Relaxed structures: YRu2Ge2

In YRu2Ge2, every Ge atom was replaced by Si or P. Each began in the structure of YRu2Ge2, and the atoms and the lattice relaxed within its symmetry.

YRu2Ge2 (I4/mmm), relaxed in PBEsol (VASP):
{"group": "I4/mmm", "cell": {"a": 4.206, "c": 9.794}, "sites": [["Ge", "4e", 0, 0, 0.3707], ["Ru", "4d", 0, 0.5, 0.25], ["Y", "2a", 0, 0, 0]]}

YRu2Ge2 (I4/mmm), relaxed in LDA (Quantum ESPRESSO):
{"group": "I4/mmm", "cell": {"a": 4.169, "c": 9.729}, "sites": [["Ge", "4e", 0, 0, 0.3713], ["Ru", "4d", 0, 0.5, 0.25], ["Y", "2a", 0, 0, 0]]}

YRu2Ge2 (I4/mmm), relaxed in WC (SIESTA):
{"group": "I4/mmm", "cell": {"a": 4.22, "c": 9.872}, "sites": [["Ge", "4e", 0, 0, 0.372], ["Ru", "4d", 0, 0.5, 0.25], ["Y", "2a", 0, 0, 0]]}

YRu2Si2 (I4/mmm), relaxed in WC (SIESTA):
{"group": "I4/mmm", "cell": {"a": 4.148, "c": 9.542}, "sites": [["Ru", "4d", 0, 0.5, 0.25], ["Si", "4e", 0, 0, 0.37], ["Y", "2a", 0, 0, 0]]}

YRu2P2 (I4/mmm), relaxed in PBEsol (VASP):
{"group": "I4/mmm", "cell": {"a": 4.009, "c": 9.49}, "sites": [["P", "4e", 0, 0, 0.3753], ["Ru", "4d", 0, 0.5, 0.25], ["Y", "2a", 0, 0, 0]]}

YRu2P2 (I4/mmm), relaxed in LDA (Quantum ESPRESSO):
{"group": "I4/mmm", "cell": {"a": 3.984, "c": 9.43}, "sites": [["P", "4e", 0, 0, 0.3754], ["Ru", "4d", 0, 0.5, 0.25], ["Y", "2a", 0, 0, 0]]}

YRu2P2 (I4/mmm), relaxed in WC (SIESTA):
{"group": "I4/mmm", "cell": {"a": 4.027, "c": 9.527}, "sites": [["P", "4e", 0, 0, 0.3762], ["Ru", "4d", 0, 0.5, 0.25], ["Y", "2a", 0, 0, 0]]}

YRu2P2 (I4/mmm), held on the lattice of YRu2Ge2, relaxed in PBEsol (VASP):
{"group": "I4/mmm", "cell": {"a": 4.206, "c": 9.794}, "sites": [["P", "4e", 0, 0, 0.368], ["Ru", "4d", 0, 0.5, 0.25], ["Y", "2a", 0, 0, 0]]}

YRu2P2 (I4/mmm), held on the lattice of YRu2Ge2, relaxed in LDA (Quantum ESPRESSO):
{"group": "I4/mmm", "cell": {"a": 4.169, "c": 9.728}, "sites": [["P", "4e", 0, 0, 0.3684], ["Ru", "4d", 0, 0.5, 0.25], ["Y", "2a", 0, 0, 0]]}

YRu2P2 (I4/mmm), held on the lattice of YRu2Ge2, relaxed in WC (SIESTA):
{"group": "I4/mmm", "cell": {"a": 4.22, "c": 9.874}, "sites": [["P", "4e", 0, 0, 0.3691], ["Ru", "4d", 0, 0.5, 0.25], ["Y", "2a", 0, 0, 0]]}
